Relaxed structures: CoNiAgIr

A uniaxial stress strained CoNiAgIr along [010]. Positive strain is tensile. Indices refer to the conventional cell of the ordered crystal (Pmm2). The atoms and the rest of the lattice relaxed, so that the only stress is the imposed one.

CoNiAgIr (Pmm2), spin-polarized, relaxed in MS-PBEl (VASP):
{"group": "Pmm2", "cell": {"a": 2.76, "b": 4.211, "c": 4.682}, "sites": [["Ag", "1b", 0, 0.5, 0.4945], ["Co", "1a", 0, 0, 0.8725], ["Ir", "1d", 0.5, 0.5, 0.9904], ["Ni", "1c", 0.5, 0, 0.3092]]}

CoNiAgIr (Pmm2), -1% uniaxial strain along [010], spin-polarized, relaxed in r2SCAN (our DFT code):
{"group": "Pmm2", "cell": {"a": 2.719, "b": 4.173, "c": 4.809}, "sites": [["Ag", "1b", 0, 0.5, 0.5006], ["Co", "1a", 0, 0, 0.8694], ["Ir", "1d", 0.5, 0.5, 0.9962], ["Ni", "1c", 0.5, 0, 0.3004]]}

CoNiAgIr (Pmm2), -1% uniaxial strain along [010], spin-polarized, relaxed in PBEsol (our DFT code):
{"group": "Pmm2", "cell": {"a": 2.644, "b": 4.131, "c": 4.8}, "sites": [["Ag", "1b", 0, 0.5, 0.5058], ["Co", "1a", 0, 0, 0.8554], ["Ir", "1d", 0.5, 0.5, 0.0017], ["Ni", "1c", 0.5, 0, 0.3037]]}

CoNiAgIr (Pmm2), -1% uniaxial strain along [010], spin-polarized, relaxed in MS-PBEl (VASP):
{"group": "Pmm2", "cell": {"a": 2.771, "b": 4.169, "c": 4.693}, "sites": [["Ag", "1b", 0, 0.5, 0.4946], ["Co", "1a", 0, 0, 0.8729], ["Ir", "1d", 0.5, 0.5, 0.9903], ["Ni", "1c", 0.5, 0, 0.3089]]}

CoNiAgIr (Pmm2), -1% uniaxial strain along [010], spin-polarized, relaxed in HSE06 (our DFT code):
{"group": "Pmm2", "cell": {"a": 2.691, "b": 4.275, "c": 4.974}, "sites": [["Ag", "1b", 0, 0.5, 0.4972], ["Co", "1a", 0, 0, 0.8699], ["Ir", "1d", 0.5, 0.5, 0.9918], ["Ni", "1c", 0.5, 0, 0.3078]]}

CoNiAgIr (Pmm2), -0.5% uniaxial strain along [010], spin-polarized, relaxed in r2SCAN (our DFT code):
{"group": "Pmm2", "cell": {"a": 2.714, "b": 4.195, "c": 4.802}, "sites": [["Ag", "1b", 0, 0.5, 0.5005], ["Co", "1a", 0, 0, 0.8692], ["Ir", "1d", 0.5, 0.5, 0.9963], ["Ni", "1c", 0.5, 0, 0.3006]]}

CoNiAgIr (Pmm2), -0.5% uniaxial strain along [010], spin-polarized, relaxed in PBEsol (our DFT code):
{"group": "Pmm2", "cell": {"a": 2.641, "b": 4.152, "c": 4.788}, "sites": [["Ag", "1b", 0, 0.5, 0.5056], ["Co", "1a", 0, 0, 0.8555], ["Ir", "1d", 0.5, 0.5, 0.0016], ["Ni", "1c", 0.5, 0, 0.304]]}

CoNiAgIr (Pmm2), -0.5% uniaxial strain along [010], spin-polarized, relaxed in MS-PBEl (VASP):
{"group": "Pmm2", "cell": {"a": 2.766, "b": 4.19, "c": 4.688}, "sites": [["Ag", "1b", 0, 0.5, 0.4947], ["Co", "1a", 0, 0, 0.8726], ["Ir", "1d", 0.5, 0.5, 0.9905], ["Ni", "1c", 0.5, 0, 0.3089]]}

CoNiAgIr (Pmm2), -0.5% uniaxial strain along [010], spin-polarized, relaxed in HSE06 (our DFT code):
{"group": "Pmm2", "cell": {"a": 2.688, "b": 4.296, "c": 4.964}, "sites": [["Ag", "1b", 0, 0.5, 0.4965], ["Co", "1a", 0, 0, 0.8697], ["Ir", "1d", 0.5, 0.5, 0.9915], ["Ni", "1c", 0.5, 0, 0.309]]}

CoNiAgIr (Pmm2), +0.5% uniaxial strain along [010], spin-polarized, relaxed in r2SCAN (our DFT code):
{"group": "Pmm2", "cell": {"a": 2.703, "b": 4.237, "c": 4.791}, "sites": [["Ag", "1b", 0, 0.5, 0.5005], ["Co", "1a", 0, 0, 0.8685], ["Ir", "1d", 0.5, 0.5, 0.9969], ["Ni", "1c", 0.5, 0, 0.3007]]}

CoNiAgIr (Pmm2), +0.5% uniaxial strain along [010], spin-polarized, relaxed in PBEsol (our DFT code):
{"group": "Pmm2", "cell": {"a": 2.636, "b": 4.194, "c": 4.768}, "sites": [["Ag", "1b", 0, 0.5, 0.5051], ["Co", "1a", 0, 0, 0.8554], ["Ir", "1d", 0.5, 0.5, 0.0015], ["Ni", "1c", 0.5, 0, 0.3046]]}

CoNiAgIr (Pmm2), +0.5% uniaxial strain along [010], spin-polarized, relaxed in MS-PBEl (VASP):
{"group": "Pmm2", "cell": {"a": 2.756, "b": 4.232, "c": 4.676}, "sites": [["Ag", "1b", 0, 0.5, 0.4943], ["Co", "1a", 0, 0, 0.8726], ["Ir", "1d", 0.5, 0.5, 0.9904], ["Ni", "1c", 0.5, 0, 0.3093]]}

CoNiAgIr (Pmm2), +0.5% uniaxial strain along [010], spin-polarized, relaxed in HSE06 (our DFT code):
{"group": "Pmm2", "cell": {"a": 2.684, "b": 4.339, "c": 4.942}, "sites": [["Ag", "1b", 0, 0.5, 0.4951], ["Co", "1a", 0, 0, 0.8703], ["Ir", "1d", 0.5, 0.5, 0.9905], ["Ni", "1c", 0.5, 0, 0.3107]]}

CoNiAgIr (Pmm2), +1% uniaxial strain along [010], spin-polarized, relaxed in r2SCAN (our DFT code):
{"group": "Pmm2", "cell": {"a": 2.696, "b": 4.258, "c": 4.787}, "sites": [["Ag", "1b", 0, 0.5, 0.5007], ["Co", "1a", 0, 0, 0.8679], ["Ir", "1d", 0.5, 0.5, 0.9973], ["Ni", "1c", 0.5, 0, 0.3008]]}

CoNiAgIr (Pmm2), +1% uniaxial strain along [010], spin-polarized, relaxed in PBEsol (our DFT code):
{"group": "Pmm2", "cell": {"a": 2.633, "b": 4.215, "c": 4.758}, "sites": [["Ag", "1b", 0, 0.5, 0.505], ["Co", "1a", 0, 0, 0.8554], ["Ir", "1d", 0.5, 0.5, 0.0014], ["Ni", "1c", 0.5, 0, 0.3049]]}

CoNiAgIr (Pmm2), +1% uniaxial strain along [010], spin-polarized, relaxed in MS-PBEl (VASP):
{"group": "Pmm2", "cell": {"a": 2.752, "b": 4.253, "c": 4.671}, "sites": [["Ag", "1b", 0, 0.5, 0.4942], ["Co", "1a", 0, 0, 0.8727], ["Ir", "1d", 0.5, 0.5, 0.9903], ["Ni", "1c", 0.5, 0, 0.3095]]}

CoNiAgIr (Pmm2), +1% uniaxial strain along [010], spin-polarized, relaxed in HSE06 (our DFT code):
{"group": "Pmm2", "cell": {"a": 2.682, "b": 4.361, "c": 4.934}, "sites": [["Ag", "1b", 0, 0.5, 0.4945], ["Co", "1a", 0, 0, 0.8705], ["Ir", "1d", 0.5, 0.5, 0.99], ["Ni", "1c", 0.5, 0, 0.3116]]}

CoNiAgIr (Pmm2), +1% uniaxial strain along [010], other dimensions held, spin-polarized, relaxed in r2SCAN (our DFT code):
{"group": "Pmm2", "cell": {"a": 2.709, "b": 4.258, "c": 4.796}, "sites": [["Ag", "1b", 0, 0.5, 0.5], ["Co", "1a", 0, 0, 0.8702], ["Ir", "1d", 0.5, 0.5, 0.9964], ["Ni", "1c", 0.5, 0, 0.3]]}

CoNiAgIr (Pmm2), +1% uniaxial strain along [010], other dimensions held, spin-polarized, relaxed in PBEsol (our DFT code):
{"group": "Pmm2", "cell": {"a": 2.638, "b": 4.215, "c": 4.778}, "sites": [["Ag", "1b", 0, 0.5, 0.5052], ["Co", "1a", 0, 0, 0.8564], ["Ir", "1d", 0.5, 0.5, 0.0015], ["Ni", "1c", 0.5, 0, 0.3036]]}

CoNiAgIr (Pmm2), +1% uniaxial strain along [010], other dimensions held, spin-polarized, relaxed in MS-PBEl (VASP):
{"group": "Pmm2", "cell": {"a": 2.759, "b": 4.253, "c": 4.683}, "sites": [["Ag", "1b", 0, 0.5, 0.4941], ["Co", "1a", 0, 0, 0.8736], ["Ir", "1d", 0.5, 0.5, 0.9901], ["Ni", "1c", 0.5, 0, 0.3089]]}

CoNiAgIr (Pmm2), +1% uniaxial strain along [010], other dimensions held, spin-polarized, relaxed in HSE06 (our DFT code):
{"group": "Pmm2", "cell": {"a": 2.686, "b": 4.361, "c": 4.952}, "sites": [["Ag", "1b", 0, 0.5, 0.4948], ["Co", "1a", 0, 0, 0.8709], ["Ir", "1d", 0.5, 0.5, 0.9904], ["Ni", "1c", 0.5, 0, 0.3105]]}
